Relaxed structures: In5P4Sb

Biaxial strain was applied to In5P4Sb in the (100) plane. Positive strain is tensile. Indices refer to the conventional cell of the ordered crystal (Imm2). On the cubic axes of the simpler crystal in which P and Sb aren't told apart, (100) is of the type {110}. The atoms and the rest of the lattice relaxed, so that the only stress is the imposed one.

In5P4Sb (Imm2), relaxed in r2SCAN+D3(BJ)-ATM+SOC (our DFT code):
{"group": "Imm2", "cell": {"a": 4.247, "b": 21.266, "c": 5.997}, "sites": [["In", "2b", 0, 0.5, 0.9598], ["In", "4d", 0, 0.1093, 0.0092], ["In", "4d", 0, 0.3004, 0.01], ["P", "4d", 0, 0.2043, 0.7512], ["P", "4d", 0, 0.3955, 0.7488], ["Sb", "2a", 0, 0, 0.7519]]}

In5P4Sb (Imm2), relaxed in OFR2 (VASP):
{"group": "Imm2", "cell": {"a": 4.247, "b": 21.252, "c": 5.995}, "sites": [["In", "2b", 0, 0.5, 0.0395], ["In", "4d", 0, 0.109, 0.991], ["In", "4d", 0, 0.3004, 0.9901], ["P", "4d", 0, 0.2042, 0.2487], ["P", "4d", 0, 0.3956, 0.2513], ["Sb", "2a", 0, 0, 0.2484]]}

In5P4Sb (Imm2), relaxed in HISS+SOC (our DFT code):
{"group": "Imm2", "cell": {"a": 4.227, "b": 21.18, "c": 5.981}, "sites": [["In", "2b", 0, 0.5, 0.0397], ["In", "4d", 0, 0.109, 0.9908], ["In", "4d", 0, 0.3003, 0.9905], ["P", "4d", 0, 0.204, 0.2485], ["P", "4d", 0, 0.3956, 0.2511], ["Sb", "2a", 0, 0, 0.2486]]}

In5P4Sb (Imm2), -1.2% biaxial strain in the (100) plane, relaxed in r2SCAN (our DFT code):
{"group": "Imm2", "cell": {"a": 4.302, "b": 21.097, "c": 5.95}, "sites": [["In", "2b", 0, 0.5, 0.0388], ["In", "4d", 0, 0.1093, 0.989], ["In", "4d", 0, 0.3005, 0.9881], ["P", "4d", 0, 0.2043, 0.2505], ["P", "4d", 0, 0.3955, 0.253], ["Sb", "2a", 0, 0, 0.25]]}

In5P4Sb (Imm2), -1.2% biaxial strain in the (100) plane, relaxed in PBEsol (our DFT code):
{"group": "Imm2", "cell": {"a": 4.281, "b": 20.992, "c": 5.921}, "sites": [["In", "2b", 0, 0.5, 0.0392], ["In", "4d", 0, 0.1095, 0.9889], ["In", "4d", 0, 0.3006, 0.9877], ["P", "4d", 0, 0.2046, 0.2507], ["P", "4d", 0, 0.3955, 0.2533], ["Sb", "2a", 0, 0, 0.2496]]}

In5P4Sb (Imm2), -1.2% biaxial strain in the (100) plane, relaxed in r2SCAN+D3(BJ)-ATM+SOC (our DFT code):
{"group": "Imm2", "cell": {"a": 4.284, "b": 21.01, "c": 5.924}, "sites": [["In", "2b", 0, 0.5, 0.0391], ["In", "4d", 0, 0.1094, 0.989], ["In", "4d", 0, 0.3005, 0.9878], ["P", "4d", 0, 0.2044, 0.2506], ["P", "4d", 0, 0.3954, 0.2531], ["Sb", "2a", 0, 0, 0.2498]]}

In5P4Sb (Imm2), -1.2% biaxial strain in the (100) plane, relaxed in OFR2 (VASP):
{"group": "Imm2", "cell": {"a": 4.288, "b": 20.997, "c": 5.922}, "sites": [["In", "2b", 0, 0.5, 0.9618], ["In", "4d", 0, 0.1092, 0.011], ["In", "4d", 0, 0.3006, 0.0121], ["P", "4d", 0, 0.2044, 0.7493], ["P", "4d", 0, 0.3955, 0.7467], ["Sb", "2a", 0, 0, 0.75]]}

In5P4Sb (Imm2), -1.2% biaxial strain in the (100) plane, relaxed in HISS+SOC (our DFT code):
{"group": "Imm2", "cell": {"a": 4.262, "b": 20.927, "c": 5.908}, "sites": [["In", "2b", 0, 0.5, 0.0386], ["In", "4d", 0, 0.1091, 0.9891], ["In", "4d", 0, 0.3004, 0.9884], ["P", "4d", 0, 0.2042, 0.2502], ["P", "4d", 0, 0.3955, 0.2529], ["Sb", "2a", 0, 0, 0.2502]]}

In5P4Sb (Imm2), -2.4% biaxial strain in the (100) plane, relaxed in r2SCAN (our DFT code):
{"group": "Imm2", "cell": {"a": 4.341, "b": 20.841, "c": 5.878}, "sites": [["In", "2b", 0, 0.5, 0.0376], ["In", "4d", 0, 0.1095, 0.987], ["In", "4d", 0, 0.3006, 0.9856], ["P", "4d", 0, 0.2045, 0.2524], ["P", "4d", 0, 0.3954, 0.2552], ["Sb", "2a", 0, 0, 0.2518]]}

In5P4Sb (Imm2), -2.4% biaxial strain in the (100) plane, relaxed in PBEsol (our DFT code):
{"group": "Imm2", "cell": {"a": 4.322, "b": 20.737, "c": 5.849}, "sites": [["In", "2b", 0, 0.5, 0.0379], ["In", "4d", 0, 0.1097, 0.9869], ["In", "4d", 0, 0.3007, 0.9851], ["P", "4d", 0, 0.2048, 0.2528], ["P", "4d", 0, 0.3954, 0.2556], ["Sb", "2a", 0, 0, 0.2515]]}

In5P4Sb (Imm2), -2.4% biaxial strain in the (100) plane, relaxed in r2SCAN+D3(BJ)-ATM+SOC (our DFT code):
{"group": "Imm2", "cell": {"a": 4.325, "b": 20.755, "c": 5.852}, "sites": [["In", "2b", 0, 0.5, 0.0378], ["In", "4d", 0, 0.1095, 0.9869], ["In", "4d", 0, 0.3006, 0.9852], ["P", "4d", 0, 0.2046, 0.2527], ["P", "4d", 0, 0.3953, 0.2554], ["Sb", "2a", 0, 0, 0.2517]]}

In5P4Sb (Imm2), -2.4% biaxial strain in the (100) plane, relaxed in OFR2 (VASP):
{"group": "Imm2", "cell": {"a": 4.325, "b": 20.742, "c": 5.85}, "sites": [["In", "2b", 0, 0.5, 0.0371], ["In", "4d", 0, 0.1095, 0.9871], ["In", "4d", 0, 0.3008, 0.9853], ["P", "4d", 0, 0.2046, 0.2527], ["P", "4d", 0, 0.3954, 0.2556], ["Sb", "2a", 0, 0, 0.2518]]}

In5P4Sb (Imm2), -2.4% biaxial strain in the (100) plane, relaxed in HISS+SOC (our DFT code):
{"group": "Imm2", "cell": {"a": 4.3, "b": 20.673, "c": 5.836}, "sites": [["In", "2b", 0, 0.5, 0.0374], ["In", "4d", 0, 0.1092, 0.9871], ["In", "4d", 0, 0.3005, 0.9861], ["P", "4d", 0, 0.2043, 0.2522], ["P", "4d", 0, 0.3954, 0.2549], ["Sb", "2a", 0, 0, 0.252]]}

In5P4Sb (Imm2), -3.6% biaxial strain in the (100) plane, relaxed in r2SCAN (our DFT code):
{"group": "Imm2", "cell": {"a": 4.384, "b": 20.584, "c": 5.805}, "sites": [["In", "2b", 0, 0.5, 0.9638], ["In", "4d", 0, 0.1096, 0.0153], ["In", "4d", 0, 0.3007, 0.0172], ["P", "4d", 0, 0.2047, 0.7453], ["P", "4d", 0, 0.3953, 0.7423], ["Sb", "2a", 0, 0, 0.746]]}

In5P4Sb (Imm2), -3.6% biaxial strain in the (100) plane, relaxed in PBEsol (our DFT code):
{"group": "Imm2", "cell": {"a": 4.367, "b": 20.482, "c": 5.777}, "sites": [["In", "2b", 0, 0.5, 0.0364], ["In", "4d", 0, 0.1099, 0.9845], ["In", "4d", 0, 0.3009, 0.9821], ["P", "4d", 0, 0.205, 0.2551], ["P", "4d", 0, 0.3952, 0.2582], ["Sb", "2a", 0, 0, 0.2537]]}

In5P4Sb (Imm2), -3.6% biaxial strain in the (100) plane, relaxed in r2SCAN+D3(BJ)-ATM+SOC (our DFT code):
{"group": "Imm2", "cell": {"a": 4.369, "b": 20.5, "c": 5.78}, "sites": [["In", "2b", 0, 0.5, 0.0363], ["In", "4d", 0, 0.1097, 0.9845], ["In", "4d", 0, 0.3008, 0.9824], ["P", "4d", 0, 0.2048, 0.255], ["P", "4d", 0, 0.3952, 0.258], ["Sb", "2a", 0, 0, 0.2539]]}

In5P4Sb (Imm2), -3.6% biaxial strain in the (100) plane, relaxed in OFR2 (VASP):
{"group": "Imm2", "cell": {"a": 4.369, "b": 20.487, "c": 5.779}, "sites": [["In", "2b", 0, 0.5, 0.0361], ["In", "4d", 0, 0.1096, 0.9849], ["In", "4d", 0, 0.3009, 0.9819], ["P", "4d", 0, 0.2049, 0.2547], ["P", "4d", 0, 0.3953, 0.2583], ["Sb", "2a", 0, 0, 0.2543]]}

In5P4Sb (Imm2), -3.6% biaxial strain in the (100) plane, relaxed in HISS+SOC (our DFT code):
{"group": "Imm2", "cell": {"a": 4.341, "b": 20.419, "c": 5.764}, "sites": [["In", "2b", 0, 0.5, 0.036], ["In", "4d", 0, 0.1094, 0.9849], ["In", "4d", 0, 0.3006, 0.9834], ["P", "4d", 0, 0.2045, 0.2544], ["P", "4d", 0, 0.3953, 0.2573], ["Sb", "2a", 0, 0, 0.2541]]}

In5P4Sb (Imm2), -3.6% biaxial strain in the (100) plane, other dimensions held, relaxed in r2SCAN (our DFT code):
{"group": "Imm2", "cell": {"a": 4.265, "b": 20.584, "c": 5.805}, "sites": [["In", "2b", 0, 0.5, 0.9607], ["In", "4d", 0, 0.1097, 0.0125], ["In", "4d", 0, 0.3009, 0.0155], ["P", "4d", 0, 0.205, 0.7476], ["P", "4d", 0, 0.3953, 0.7446], ["Sb", "2a", 0, 0, 0.7491]]}

In5P4Sb (Imm2), -3.6% biaxial strain in the (100) plane, other dimensions held, relaxed in PBEsol (our DFT code):
{"group": "Imm2", "cell": {"a": 4.243, "b": 20.482, "c": 5.777}, "sites": [["In", "2b", 0, 0.5, 0.0396], ["In", "4d", 0, 0.1101, 0.9876], ["In", "4d", 0, 0.3012, 0.9839], ["P", "4d", 0, 0.2053, 0.2526], ["P", "4d", 0, 0.3953, 0.2558], ["Sb", "2a", 0, 0, 0.2503]]}

In5P4Sb (Imm2), -3.6% biaxial strain in the (100) plane, other dimensions held, relaxed in r2SCAN+D3(BJ)-ATM+SOC (our DFT code):
{"group": "Imm2", "cell": {"a": 4.248, "b": 20.5, "c": 5.78}, "sites": [["In", "2b", 0, 0.5, 0.9604], ["In", "4d", 0, 0.1098, 0.0125], ["In", "4d", 0, 0.301, 0.0159], ["P", "4d", 0, 0.2051, 0.7474], ["P", "4d", 0, 0.3952, 0.7444], ["Sb", "2a", 0, 0, 0.7493]]}

In5P4Sb (Imm2), -3.6% biaxial strain in the (100) plane, other dimensions held, relaxed in OFR2 (VASP):
{"group": "Imm2", "cell": {"a": 4.247, "b": 20.487, "c": 5.779}, "sites": [["In", "2b", 0, 0.5, 0.0392], ["In", "4d", 0, 0.1098, 0.9877], ["In", "4d", 0, 0.3011, 0.984], ["P", "4d", 0, 0.2052, 0.2524], ["P", "4d", 0, 0.3953, 0.2558], ["Sb", "2a", 0, 0, 0.2509]]}

In5P4Sb (Imm2), -3.6% biaxial strain in the (100) plane, other dimensions held, relaxed in HISS+SOC (our DFT code):
{"group": "Imm2", "cell": {"a": 4.227, "b": 20.419, "c": 5.764}, "sites": [["In", "2b", 0, 0.5, 0.961], ["In", "4d", 0, 0.1095, 0.0125], ["In", "4d", 0, 0.3008, 0.015], ["P", "4d", 0, 0.2047, 0.7477], ["P", "4d", 0, 0.3953, 0.7448], ["Sb", "2a", 0, 0, 0.7488]]}
